Relaxed structures: Ag2S3

Hydrostatic pressure was applied to Ag2S3. The atoms and the lattice relaxed at each pressure.

Ag2S3 (R-3m), unstable to distortion according to a learned potential, relaxed in r2SCAN+D4 (our DFT code):
{"group": "R-3m", "cell": {"a": 3.672, "c": 22.643}, "sites": [["Ag", "6c", 0, 0, 0.4014], ["S", "3a", 0, 0, 0], ["S", "6c", 0, 0, 0.2034]]}

Ag2S3 (R-3m), at 2.5 GPa, relaxed in r2SCAN+D3(BJ) (our DFT code):
{"group": "R-3m", "cell": {"a": 3.632, "c": 22.446}, "sites": [["Ag", "6c", 0, 0, 0.4015], ["S", "3a", 0, 0, 0], ["S", "6c", 0, 0, 0.2029]]}

Ag2S3 (R-3m), at 2.5 GPa, relaxed in rVV10 (our DFT code):
{"group": "R-3m", "cell": {"a": 3.721, "c": 22.845}, "sites": [["Ag", "6c", 0, 0, 0.4012], ["S", "3a", 0, 0, 0], ["S", "6c", 0, 0, 0.2035]]}

Ag2S3 (R-3m), at 2.5 GPa, relaxed in r2SCAN+D4 (our DFT code):
{"group": "R-3m", "cell": {"a": 3.64, "c": 22.472}, "sites": [["Ag", "6c", 0, 0, 0.4015], ["S", "3a", 0, 0, 0], ["S", "6c", 0, 0, 0.203]]}

Ag2S3 (R-3m), at 2.5 GPa, relaxed in HSE06+D3(BJ) (our DFT code):
{"group": "R-3m", "cell": {"a": 3.569, "c": 22.347}, "sites": [["Ag", "6c", 0, 0, 0.4016], ["S", "3a", 0, 0, 0], ["S", "6c", 0, 0, 0.2007]]}

Ag2S3 (R-3m), at 2.5 GPa, relaxed in LDA (CP2K):
{"group": "R-3m", "cell": {"a": 3.592, "c": 22.123}, "sites": [["Ag", "6c", 0, 0, 0.4016], ["S", "3a", 0, 0, 0], ["S", "6c", 0, 0, 0.2027]]}

Ag2S3 (R-3m), at 5 GPa, relaxed in r2SCAN+D3(BJ) (our DFT code):
{"group": "R-3m", "cell": {"a": 3.605, "c": 22.295}, "sites": [["Ag", "6c", 0, 0, 0.4015], ["S", "3a", 0, 0, 0], ["S", "6c", 0, 0, 0.2025]]}

Ag2S3 (R-3m), at 5 GPa, relaxed in rVV10 (our DFT code):
{"group": "R-3m", "cell": {"a": 3.688, "c": 22.658}, "sites": [["Ag", "6c", 0, 0, 0.4013], ["S", "3a", 0, 0, 0], ["S", "6c", 0, 0, 0.2031]]}

Ag2S3 (R-3m), at 5 GPa, relaxed in r2SCAN+D4 (our DFT code):
{"group": "R-3m", "cell": {"a": 3.612, "c": 22.32}, "sites": [["Ag", "6c", 0, 0, 0.4015], ["S", "3a", 0, 0, 0], ["S", "6c", 0, 0, 0.2027]]}

Ag2S3 (R-3m), at 5 GPa, relaxed in HSE06+D3(BJ) (our DFT code):
{"group": "R-3m", "cell": {"a": 3.543, "c": 22.212}, "sites": [["Ag", "6c", 0, 0, 0.4017], ["S", "3a", 0, 0, 0], ["S", "6c", 0, 0, 0.2006]]}

Ag2S3 (R-3m), at 5 GPa, relaxed in LDA (CP2K):
{"group": "R-3m", "cell": {"a": 3.567, "c": 21.985}, "sites": [["Ag", "6c", 0, 0, 0.4017], ["S", "3a", 0, 0, 0], ["S", "6c", 0, 0, 0.2023]]}

Ag2S3 (R-3m), at 7.5 GPa, relaxed in r2SCAN+D3(BJ) (our DFT code):
{"group": "R-3m", "cell": {"a": 3.579, "c": 22.162}, "sites": [["Ag", "6c", 0, 0, 0.4016], ["S", "3a", 0, 0, 0], ["S", "6c", 0, 0, 0.2022]]}

Ag2S3 (R-3m), at 7.5 GPa, relaxed in rVV10 (our DFT code):
{"group": "R-3m", "cell": {"a": 3.659, "c": 22.494}, "sites": [["Ag", "6c", 0, 0, 0.4013], ["S", "3a", 0, 0, 0], ["S", "6c", 0, 0, 0.2028]]}

Ag2S3 (R-3m), at 7.5 GPa, relaxed in r2SCAN+D4 (our DFT code):
{"group": "R-3m", "cell": {"a": 3.586, "c": 22.184}, "sites": [["Ag", "6c", 0, 0, 0.4016], ["S", "3a", 0, 0, 0], ["S", "6c", 0, 0, 0.2024]]}

Ag2S3 (R-3m), at 7.5 GPa, relaxed in HSE06+D3(BJ) (our DFT code):
{"group": "R-3m", "cell": {"a": 3.518, "c": 22.105}, "sites": [["Ag", "6c", 0, 0, 0.4018], ["S", "3a", 0, 0, 0], ["S", "6c", 0, 0, 0.2004]]}

Ag2S3 (R-3m), at 7.5 GPa, relaxed in LDA (CP2K):
{"group": "R-3m", "cell": {"a": 3.545, "c": 21.856}, "sites": [["Ag", "6c", 0, 0, 0.4018], ["S", "3a", 0, 0, 0], ["S", "6c", 0, 0, 0.2021]]}
